Relaxed structures: Ga4N3P

Films of Ga4N3P with (11-20) faces were cut to different thicknesses. Each has the bulk's composition, and bare surfaces. Indices refer to the conventional cell of the ordered crystal (R3m). The in-plane lattice was held at the bulk's, and all atoms relaxed.

The (11-20) surface of Ga4N3P (R3m), 5.0 Å film, relaxed in r2SCAN:
24
Lattice="11.2401 -0.0109 0 -0.9842 5.6926 0 0 0 16.3255" pbc="T T F"
P 4.615 1.914 5.937
Ga 5.945 0.159 6.484
N 7.796 0.248 6.57
N 1.321 3.061 6.592
N 9.686 4.497 6.605
Ga 2.436 1.571 6.728
Ga 10.722 2.962 6.774
Ga 7.841 4.407 6.776
N 1.889 0.284 8.163
Ga 8.235 1.343 8.163
N 10.162 1.651 8.163
Ga 5.322 2.665 8.163
N 7.25 3.065 8.163
Ga 1.773 4.188 8.163
P 4.05 4.558 8.163
Ga 10.186 5.647 8.163
Ga 7.841 4.407 9.549
Ga 2.436 1.571 9.598
Ga 10.722 2.962 9.552
N 1.321 3.061 9.733
N 9.686 4.497 9.721
Ga 5.945 0.159 9.841
N 7.796 0.248 9.755
P 4.615 1.914 10.389

The (11-20) surface of Ga4N3P (R3m), 5.0 Å film, relaxed in PBEsol:
24
Lattice="11.2654 -0.0012 0 -0.9815 5.677 0 0 0 16.3255" pbc="T T F"
P 4.628 1.927 5.941
Ga 5.956 0.161 6.491
N 7.813 0.26 6.559
N 1.327 3.06 6.578
N 9.712 4.5 6.593
Ga 2.45 1.572 6.736
Ga 10.751 2.965 6.779
Ga 7.864 4.404 6.783
N 1.891 0.277 8.163
Ga 8.252 1.341 8.163
N 10.184 1.651 8.163
Ga 5.34 2.642 8.163
N 7.267 3.059 8.163
Ga 1.776 4.17 8.163
P 4.057 4.537 8.163
Ga 10.213 5.636 8.163
Ga 10.751 2.965 9.547
Ga 7.864 4.404 9.543
Ga 2.45 1.572 9.589
N 1.327 3.06 9.748
N 9.712 4.5 9.733
Ga 5.956 0.161 9.834
N 7.813 0.26 9.767
P 4.628 1.927 10.385

The (11-20) surface of Ga4N3P (R3m), 6.7 Å film, relaxed in r2SCAN:
32
Lattice="11.2401 -0.0109 0 -0.9842 5.6926 0 0 0 17.9883" pbc="T T F"
P 4.589 1.901 5.773
Ga 5.939 0.22 6.481
N 7.797 0.25 6.632
N 1.326 3.061 6.704
N 9.695 4.5 6.658
Ga 2.477 1.589 6.805
Ga -0.512 2.985 6.91
Ga 7.858 4.42 6.866
Ga 5.364 2.731 7.895
N 1.874 0.312 8.141
Ga 8.232 1.357 8.14
N 7.273 3.087 8.135
Ga 1.799 4.243 8.13
P 4.088 4.594 8.126
Ga 10.19 5.675 8.097
N 10.169 1.677 8.218
N 1.382 3.158 9.848
Ga 7.74 4.203 9.848
N 9.677 4.524 9.771
N 7.765 0.241 9.853
Ga 2.291 1.396 9.858
P 4.58 1.748 9.862
Ga 10.682 2.829 9.891
Ga 4.872 5.577 10.093
Ga -0.02 0.138 11.078
Ga 8.35 1.573 11.122
Ga 1.985 4.436 11.183
N 1.818 0.215 11.284
N 10.187 1.654 11.33
N 7.305 3.096 11.357
Ga 5.447 3.066 11.507
P 4.097 4.747 12.215

The (11-20) surface of Ga4N3P (R3m), 6.7 Å film, relaxed in PBEsol:
32
Lattice="11.2654 -0.0012 0 -0.9815 5.677 0 0 0 17.9883" pbc="T T F"
P 4.599 1.909 5.769
Ga 5.948 0.224 6.493
N 7.814 0.261 6.625
N 9.722 4.503 6.646
N 1.334 3.059 6.695
Ga 2.495 1.591 6.818
Ga -0.507 2.979 6.917
Ga 7.883 4.418 6.873
Ga 5.383 2.721 7.89
N 1.876 0.308 8.141
Ga 8.25 1.357 8.144
N 7.291 3.084 8.137
Ga 1.803 4.228 8.136
P 4.095 4.581 8.138
Ga 10.217 5.666 8.099
N 10.191 1.679 8.22
N 1.385 3.146 9.847
Ga 7.759 4.195 9.844
N 9.7 4.517 9.768
N 7.781 0.246 9.851
Ga 2.294 1.389 9.852
P 4.586 1.742 9.851
Ga 10.708 2.827 9.889
Ga 4.892 5.56 10.098
Ga -0.016 0.14 11.071
Ga 8.374 1.58 11.116
Ga 2.005 4.429 11.171
N 1.825 0.221 11.294
N 10.213 1.665 11.342
N 7.323 3.1 11.364
Ga 5.458 3.063 11.495
P 4.109 4.748 12.219

The (11-20) surface of Ga4N3P (R3m), 8.3 Å film, relaxed in r2SCAN:
40
Lattice="11.2401 -0.0109 0 -0.9842 5.6926 0 0 0 19.651" pbc="T T F"
P 4.586 1.939 5.747
Ga 5.977 0.264 6.37
N 7.825 0.288 6.624
N 1.329 3.052 6.707
N 9.711 4.511 6.701
Ga 2.478 1.583 6.816
Ga -0.502 2.986 6.915
Ga 7.874 4.454 6.877
Ga 5.364 2.76 7.883
P 4.075 4.611 7.945
N 1.872 0.303 8.196
Ga 8.24 1.363 8.183
N 10.17 1.679 8.243
N 7.281 3.11 8.171
Ga 1.796 4.22 8.178
Ga 10.182 5.656 8.195
N 7.813 0.287 9.826
Ga 2.277 1.388 9.826
P 4.59 1.774 9.826
Ga 10.64 2.798 9.826
N 1.342 3.169 9.826
Ga 7.734 4.194 9.826
N 9.697 4.564 9.826
Ga 4.918 5.611 9.826
N 10.17 1.679 11.408
N 1.872 0.303 11.455
Ga 8.24 1.363 11.468
N 7.281 3.11 11.48
Ga 1.796 4.22 11.473
Ga 10.182 5.656 11.456
P 4.075 4.611 11.706
Ga 5.364 2.76 11.768
Ga -0.502 2.986 12.736
Ga 2.478 1.583 12.835
Ga 7.874 4.454 12.774
N 1.329 3.052 12.944
N 9.711 4.511 12.95
N 7.825 0.288 13.027
Ga 5.977 0.264 13.281
P 4.586 1.939 13.904

The (11-20) surface of Ga4N3P (R3m), 8.3 Å film, relaxed in PBEsol:
40
Lattice="11.2654 -0.0012 0 -0.9815 5.677 0 0 0 19.651" pbc="T T F"
P 4.598 1.955 5.751
Ga 5.987 0.271 6.375
N 7.842 0.298 6.617
N 1.338 3.053 6.697
N 9.737 4.513 6.69
Ga 2.498 1.588 6.831
Ga -0.496 2.98 6.922
Ga 7.897 4.45 6.885
Ga 5.382 2.75 7.886
P 4.082 4.6 7.948
N 1.875 0.3 8.197
Ga 8.259 1.363 8.184
N 10.192 1.679 8.242
N 7.299 3.104 8.175
Ga 1.801 4.207 8.182
Ga 10.209 5.647 8.195
N 7.831 0.291 9.826
Ga 2.278 1.383 9.826
P 4.593 1.771 9.826
Ga 10.664 2.796 9.826
N 1.343 3.157 9.826
Ga 7.757 4.187 9.826
N 9.722 4.558 9.826
Ga 4.939 5.596 9.826
N 10.192 1.679 11.409
N 1.875 0.3 11.454
Ga 8.259 1.363 11.467
N 7.299 3.104 11.476
Ga 1.801 4.207 11.469
Ga 10.209 5.647 11.456
P 4.082 4.6 11.703
Ga 5.382 2.75 11.765
Ga -0.496 2.98 12.729
Ga 2.498 1.588 12.82
Ga 7.897 4.45 12.766
N 7.842 0.298 13.034
N 1.338 3.053 12.954
N 9.737 4.513 12.961
Ga 5.987 0.271 13.276
P 4.598 1.955 13.9
